Relaxed structures: In4SSe2Te3

In In4SSe2Te3, one In atom in 12 (next to 5 Te) was replaced by Mg or Ge. All runs used one cell of 30 atoms, in which the atoms and the lattice relaxed.

Mg substituting for In (next to 5 Te) in In4SSe2Te3 (Cm), 1 in 12, relaxed in rVV10:
30
Lattice="-3.6559 -6.1348 0.0235 3.6559 -6.1348 -0.0235 -0.189 0 19.9497" pbc="T T T"
Te 0.455 -8.181 0.014
Te 0.455 -4.088 0.014
In -1.129 -6.135 1.895
In -1.229 -10.214 2.158
In -1.229 -2.056 2.158
Te -2.452 -8.084 3.67
Te 1.13 -6.135 3.721
Te -2.452 -4.186 3.67
Se -1.112 -10.21 6.781
Se -1.111 -6.135 6.821
Se -1.112 -2.06 6.781
In 1.295 -6.135 8.046
In -2.396 -8.183 8.11
In -2.396 -4.087 8.11
Se -0.604 -8.188 10.107
Se 3.064 -6.135 10.056
Se -0.604 -4.082 10.107
In -1.279 -10.215 12.001
In -1.295 -6.135 12.011
In -1.279 -2.055 12.001
S 1.059 -10.231 13.126
S 1.071 -6.135 13.091
S 1.059 -2.039 13.126
Te 2.074 -8.083 16.172
Te 2.074 -4.187 16.172
Te -1.303 -6.135 16.262
In 0.853 -10.248 17.657
In 0.853 -2.022 17.657
Mg 0.957 -6.135 17.988
Te -3.473 -6.135 19.835

Ge substituting for In (next to 5 Te) in In4SSe2Te3 (Cm), 1 in 12, relaxed in rVV10:
30
Lattice="-3.6178 -6.1563 0.0244 3.6178 -6.1563 -0.0244 -0.1929 0 19.8674" pbc="T T T"
In -1.15 -10.223 1.973
In -1.216 -6.156 1.959
In -1.15 -2.09 1.973
Te 1.225 -6.156 3.569
Te -2.389 -8.205 3.688
Te -2.389 -4.107 3.688
Se -1.077 -10.257 6.76
Se -1.069 -6.156 6.763
Se -1.077 -2.055 6.76
In 1.304 -6.156 8.039
In -2.325 -8.203 8.063
In -2.325 -4.109 8.063
Se -0.586 -8.208 10.097
Se 3.064 -6.156 10.059
Se -0.586 -4.104 10.097
In -1.281 -10.257 11.976
In -1.302 -6.156 11.979
In -1.281 -2.056 11.976
S 1.045 -10.259 13.128
S 1.048 -6.156 13.077
S 1.045 -2.053 13.128
Te 2.184 -8.108 16.135
Te -1.253 -6.156 16.147
Te 2.184 -4.204 16.135
In -2.581 -8.202 17.74
Ge 1.032 -6.156 17.696
In -2.581 -4.111 17.74
Te -0.21 -8.249 19.825
Te -0.21 -4.064 19.825
Te -3.75 -6.156 19.853
